Monoclinic Sm2MnTiO6 from first principles

The starting structure is Materials Project mp-18794.

VASP relaxed the atoms and the lattice in PBE+U, with PBE PAW potentials (O, Ti_pv, Mn_pv, Sm_3), a 520 eV cutoff, Gaussian smearing of 0.05 eV, U = 3.9 eV on Mn d and 5×4×3 k-points along the computed cell's own vectors. r2SCAN was run once at that geometry, with no U, from the same starting spins. The spins are collinear and spin–orbit coupling is left out, so no moment has an orbital part. An atom's moment is the part within a sphere round it, so the atoms' moments needn't add up to the cell's. In a test, such moments on V to Ni lay typically 0.2 to 0.4 μB from measured ordered moments. In a test, a search of spin orders like the one below ended with antiparallel spins for three in four known antiferromagnets, and with parallel ones for seven in eight ferromagnets.

Computing times, on virtual CPUs of a shared Intel Xeon server
Method | k-points | Work | Runs | Total CPU time
PBE+U (VASP) | 5×4×3 | 1 cell of 20 atoms, relaxed | 4 | 2.2 h
r2SCAN (VASP) | 5×4×3 | 1 cell of 20 atoms, fixed geometry | 1 | 68 min
A total includes any relaxation, mostly from another method's geometry, and further runs for band edges, spin states, other properties or references, whose cells and meshes can differ.

The 4f electrons of Sm are frozen in the core, as in Sm³⁺, so no computed moment includes theirs. By Hund's rules the free ion has 0.71 μB, from spin and orbit together, and a crystal's field can lower that. The PBE+U formation energy is against the pure elements, each relaxed by the same method but with no U on Mn. It includes the fitted corrections of Wang et al. (2021) that the Materials Project uses: −0.687 eV for each O and −1.668 eV for each Mn. In a test on known compounds, such values lay typically 0.05 eV per atom from measured enthalpies, and over 0.18 in one case of ten. It doesn't show whether the crystal is stable against other compounds.

Property | Method and value
Net spin moment of the 20-atom cell, without the 4f electrons of Sm | PBE+U gives 0.00 μB, r2SCAN gives 0.00 μB
Formation energy | PBE+U gives −3.442 eV/atom
Volume | PBE+U gives 12.47 Å³ per atom

In PBE+U the state given has antiparallel spins that cancel, and a gap at the computed k-points. Its spins started with sizes of 5 μB on Mn. The crystal was first relaxed from a start with parallel spins, and one other pattern of signs was then tried at that geometry. That lay 2 meV per atom of Mn below the first state, so it was relaxed in its turn and is the one given. The first had parallel spins, with a net moment of 10.00 μB for this cell. So small a difference leaves the true order open. The relaxation kept the symmetry of the atoms and their starting spins. Any distortions of under 0.02 Å were then averaged out.

The crystal is monoclinic (P21/c). Its 20-atom cell in POSCAR format:
Sm2MnTiO6
1.0
5.4655 0 0.0008
0 5.7819 0
-5.4238 0 7.8894
O Ti Mn Sm
12 2 2 4
Direct
0.8762 0.544 0.7626
0.1238 0.044 0.7374
0.1238 0.456 0.2374
0.8762 0.956 0.2626
0.6531 0.8159 0.4459
0.3469 0.3159 0.0541
0.3469 0.1841 0.5541
0.6531 0.6841 0.9459
0.7558 0.2109 0.9364
0.2442 0.7109 0.5636
0.2442 0.7891 0.0636
0.7558 0.2891 0.4364
0 0 0.5
0 0.5 0
0.5 0.5 0.5
0.5 0 0
0.7296 0.9351 0.7478
0.2704 0.4351 0.7522
0.2704 0.0649 0.2522
0.7296 0.5649 0.2478

Spin moments in μB, without the 4f electrons of Sm, in the same order of atoms:
PBE+U: 0.02 −0.02 0.02 −0.02 0.02 −0.02 0.02 −0.02 −0.02 0.02 −0.02 0.02 0.03 −0.03 4.56 −4.56 0.00 0.00 0.00 0.00
r2SCAN: 0.02 −0.02 0.02 −0.02 0.03 −0.03 0.03 −0.03 −0.03 0.03 −0.03 0.03 0.05 −0.05 4.46 −4.46 0.00 0.00 0.00 0.00